Hexagonal PbZnTe2 from first principles

PbZnTe2 was derived from PbZnS2 (P-6m2; itself made from GaSe by substitution) by replacing S by Te.

We optimised the atoms and lattice with plane-wave rev-vdW-DF2 in Quantum ESPRESSO, keeping the symmetry. We then ran LDA (GPAW) on the result.

Computing times, on virtual CPUs of a shared server
Method | k-points | One run
rev-vdW-DF2 (Quantum ESPRESSO) | 6×6×1 | 1.7 min on 4 CPUs
LDA (GPAW) | 6×6×1 | not given
One run is the wall time to compute the 8-atom cell from scratch, at fixed geometry with those k-points, plus any analysis of its bands, orbitals and charges, which differs between methods.

A machine-learned potential finds that this structure, once disturbed, distorts and gains at least 37 meV per atom. Spin-orbit coupling is left out of the properties listed below, though the crystal holds Pb and Te.

The crystal is hexagonal (P-6m2). Its primitive cell in POSCAR format:
PbZnTe2
1.0
4.3482 0 0
-2.1741 3.7657 0
0 0 18.8315
Te Zn Pb
4 2 2
Direct
0.6667 0.3333 0.8082
0.6667 0.3333 0.1918
0.3333 0.6667 0.6173
0.3333 0.6667 0.3827
0.6667 0.3333 0.3477
0.6667 0.3333 0.6523
0 0 0.1034
0 0 0.8966

Zn has 4 Te at 2.60 to 2.94 Å.

Band gap (eV): LDA gives 0.05
Formation energy (eV/atom): rev-vdW-DF2 gives −0.159
Volume per atom (Å³): rev-vdW-DF2 gives 38.54